Relaxed structures: SrMgPd2Ga

One point defect at a time was put into SrMgPd2Ga: Pd-on-Ga antisite; Pd vacancy; Sr interstitial. The perfect cell has 25 atoms. Its lattice was held, and the atoms relaxed.

A neutral Pd-on-Ga antisite in SrMgPd2Ga (I-4m2), 25-atom cell, relaxed in r2SCAN:
{"group": "I-4", "cell": {"a": 9.521, "c": 11.509}, "sites": [["Ga", "8g", 0.097, 0.8025, 0.2497], ["Mg", "2c", 0, 0.5, 0.25], ["Mg", "8g", 0.0926, 0.7831, 0.7479], ["Pd", "2d", 0, 0.5, 0.75], ["Pd", "4e", 0, 0, 0.3789], ["Pd", "8g", 0.105, 0.2958, 0.1269], ["Pd", "8g", 0.1074, 0.2852, 0.8924], ["Sr", "2a", 0, 0, 0], ["Sr", "8g", 0.0967, 0.3039, 0.4993]]}

A neutral Pd-on-Ga antisite in SrMgPd2Ga (I-4m2), 25-atom cell, relaxed in PBEsol:
{"group": "I-4", "cell": {"a": 9.445, "c": 11.444}, "sites": [["Ga", "8g", 0.0965, 0.3025, 0.9996], ["Mg", "2a", 0, 0, 0], ["Mg", "8g", 0.0927, 0.2835, 0.4976], ["Pd", "2b", 0, 0, 0.5], ["Pd", "4f", 0, 0.5, 0.1305], ["Pd", "8g", 0.1053, 0.7957, 0.8755], ["Pd", "8g", 0.1071, 0.7854, 0.643], ["Sr", "2d", 0, 0.5, 0.75], ["Sr", "8g", 0.0966, 0.8044, 0.2496]]}

A neutral Pd vacancy in SrMgPd2Ga (I-4m2), 25-atom cell, relaxed in r2SCAN:
24
Lattice="6.3867 2.1289 5.7546 2.1289 -6.3867 -5.7546 6.3867 2.1289 -5.7546" pbc="T T T"
Sr 8.523 -4.231 -11.473
Mg 6.409 -4.235 -8.606
Ga 8.516 -2.129 -8.616
Sr 6.365 -2.132 -5.769
Sr 10.666 -2.125 -5.769
Pd 4.258 -4.275 -4.369
Pd 8.521 0.018 -4.403
Pd 12.773 0.017 -4.369
Pd 4.258 0 -4.274
Ga 6.395 -4.146 -2.965
Ga 10.637 -0.111 -2.965
Mg 4.236 -2.152 -2.852
Mg 8.516 -2.129 -2.9
Ga 6.431 0.016 -2.876
Mg 8.713 2.118 -2.833
Pd 2.034 -2.132 -1.402
Pd 6.397 -2.123 -1.376
Pd 10.634 -2.135 -1.376
Pd 6.481 2.132 -1.402
Sr 4.258 0 -0.042
Sr 8.509 -0.027 0.036
Pd 6.382 2.111 1.352
Mg 6.19 0.011 2.921
Ga 8.471 2.113 2.878

A neutral Pd vacancy in SrMgPd2Ga (I-4m2), 25-atom cell, relaxed in PBEsol:
24
Lattice="6.336 2.112 5.7218 2.112 -6.336 -5.7218 6.336 2.112 -5.7218" pbc="T T T"
Mg 6.356 -4.226 -8.567
Ga 8.448 -2.112 -8.563
Sr 2.126 -6.303 -5.68
Sr 6.324 -2.129 -5.74
Sr 10.572 -2.095 -5.74
Pd 8.452 0.025 -4.388
Pd 4.225 -4.242 -4.346
Pd 4.224 0 -4.334
Pd 12.671 0.018 -4.346
Ga 6.343 -4.1 -2.94
Mg 8.448 -2.112 -2.883
Ga 10.553 -0.124 -2.94
Ga 6.369 0.013 -2.875
Mg 4.204 -2.11 -2.845
Mg 8.658 2.1 -2.789
Pd 2.025 -2.106 -1.382
Pd 6.423 2.106 -1.382
Pd 6.345 -2.095 -1.347
Pd 10.551 -2.129 -1.347
Sr 4.224 0 -0.029
Sr 8.434 -0.033 0.042
Pd 6.331 2.087 1.333
Ga 8.415 2.099 2.847
Mg 6.126 0.012 2.933

A neutral Sr interstitial in SrMgPd2Ga (I-4m2), 25-atom cell, relaxed in r2SCAN:
26
Lattice="6.3867 2.1289 5.7546 2.1289 -6.3867 -5.7546 6.3867 2.1289 -5.7546" pbc="T T T"
Mg 6.293 -4.139 -8.883
Ga 8.482 -2.192 -8.919
Pd 8.539 -4.179 -7.351
Sr 6.472 -2.265 -6.069
Sr 10.644 -2.129 -6.024
Pd 8.853 -0.106 -4.639
Pd 4.258 -4.258 -4.529
Sr 6.387 0 -3.403
Ga 6.42 -4.195 -3.164
Mg 8.61 -2.248 -3.129
Mg 4.093 -2.172 -2.986
Ga 10.765 0.069 -3.037
Mg 8.68 2.172 -2.986
Pd 6.363 -2.208 -1.596
Pd 10.644 -2.129 -1.603
Pd 1.969 -2.234 -1.537
Pd 10.804 2.234 -1.537
Ga 6.387 0 -0.359
Sr 8.43 -4.122 -0.315
Sr 3.625 0.025 -0.236
Sr 9.148 -0.025 -0.236
Pd 6.383 -2.047 1.087
Pd 6.39 2.047 1.087
Pd 10.307 2.235 1.115
Mg 6.387 0 2.577
Ga 8.395 2.06 2.718

A neutral Sr interstitial in SrMgPd2Ga (I-4m2), 25-atom cell, relaxed in PBEsol:
26
Lattice="6.336 2.112 5.7218 2.112 -6.336 -5.7218 6.336 2.112 -5.7218" pbc="T T T"
Ga 8.402 -2.151 -8.875
Mg 6.242 -4.116 -8.828
Pd 8.464 -4.13 -7.317
Sr 6.411 -2.247 -6.023
Sr 10.56 -2.112 -6.005
Pd 8.788 -0.102 -4.618
Pd 4.224 -4.224 -4.501
Sr 6.336 0 -3.388
Ga 6.382 -4.185 -3.154
Mg 8.542 -2.22 -3.106
Mg 4.062 -2.136 -2.968
Ga 10.681 0.064 -3.007
Mg 8.61 2.136 -2.968
Pd 6.32 -2.206 -1.595
Pd 10.56 -2.112 -1.562
Pd 1.946 -2.217 -1.514
Pd 10.726 2.217 -1.514
Ga 6.336 0 -0.379
Sr 8.373 -4.089 -0.301
Sr 3.601 0.025 -0.231
Sr 9.071 -0.025 -0.231
Pd 6.314 -2.041 1.061
Pd 6.357 2.041 1.061
Pd 10.22 2.214 1.103
Mg 6.336 0 2.556
Ga 8.327 2.048 2.715
